Relaxed structures: In3NPAs

Films of In3NPAs with (11-20) faces were cut to different thicknesses. Each has the bulk's composition, and bare surfaces. Indices refer to the conventional cell of the ordered crystal (P3m1). The in-plane lattice was held at the bulk's, and all atoms relaxed.

The (11-20) surface of In3NPAs (P3m1), 4.0 Å film, relaxed in PBEsol (VASP):
12
Lattice="9.9405 0 0 0 6.8954 0 0 0 14.9883" pbc="T T F"
As 5.73 0.807 5.941
P 2.309 3.431 6.169
In 3.422 1.344 7.066
N 8.938 5.542 7.138
In 0.047 3.759 7.228
In 6.889 5.804 7.324
In 6.889 2.356 7.665
In 0.047 0.311 7.76
N 8.938 2.094 7.85
In 3.422 4.791 7.923
P 2.309 6.879 8.819
As 5.73 4.255 9.047

The (11-20) surface of In3NPAs (P3m1), 6.0 Å film, relaxed in PBEsol (VASP):
18
Lattice="9.9405 0 0 0 6.8954 0 0 0 16.9765" pbc="T T F"
As 6.021 1.276 6.033
P 2.276 3.508 6.157
In 3.473 1.362 6.708
In 6.978 5.865 6.721
N 9.028 5.546 6.828
In 9.821 3.598 6.957
In 6.846 2.056 8.488
N 9.052 2.142 8.488
In 3.028 4.373 8.488
As 5.673 4.407 8.488
P 2.341 6.825 8.488
In 9.696 6.842 8.488
In 9.821 3.598 10.019
N 9.028 5.546 10.148
In 3.473 1.362 10.268
In 6.978 5.865 10.255
P 2.276 3.508 10.819
As 6.021 1.276 10.943

The (11-20) surface of In3NPAs (P3m1), 8.0 Å film, relaxed in PBEsol (VASP):
24
Lattice="9.9405 0 0 0 6.8954 0 0 0 18.9648" pbc="T T F"
As 5.989 1.234 5.902
P 2.288 3.529 6.126
In 3.487 1.408 6.776
In 6.979 5.912 6.805
N 9.014 5.528 7.026
In 9.923 3.626 7.166
In 6.893 2.133 8.259
In 3.166 4.501 8.318
N 9.062 2.181 8.543
P 2.306 6.873 8.485
In 9.67 6.884 8.526
As 5.776 4.459 8.553
As 5.776 1.012 10.412
In 9.67 3.436 10.439
N 9.062 5.629 10.422
P 2.306 3.425 10.48
In 3.166 1.053 10.646
In 6.893 5.581 10.705
In 9.923 0.178 11.798
N 9.014 2.08 11.939
In 6.979 2.464 12.159
In 3.487 4.856 12.189
P 2.288 0.081 12.839
As 5.989 4.681 13.063
